Relaxed structures: Fe2CoNi

In Fe2CoNi, every Ni atom was replaced by Pd or Pt. Each began in the structure of Fe2CoNi, and the atoms and the lattice relaxed within its symmetry.

Fe2CoPd (R3m), held on the lattice of Fe2CoNi, spin-polarized, relaxed in PBE (VASP):
{"group": "R3m", "cell": {"a": 2.512, "c": 24.967}, "sites": [["Co", "3a", 0, 0, 0.0044], ["Fe", "3a", 0, 0, 0.4969], ["Fe", "3a", 0, 0, 0.7483], ["Pd", "3a", 0, 0, 0.2504]]}
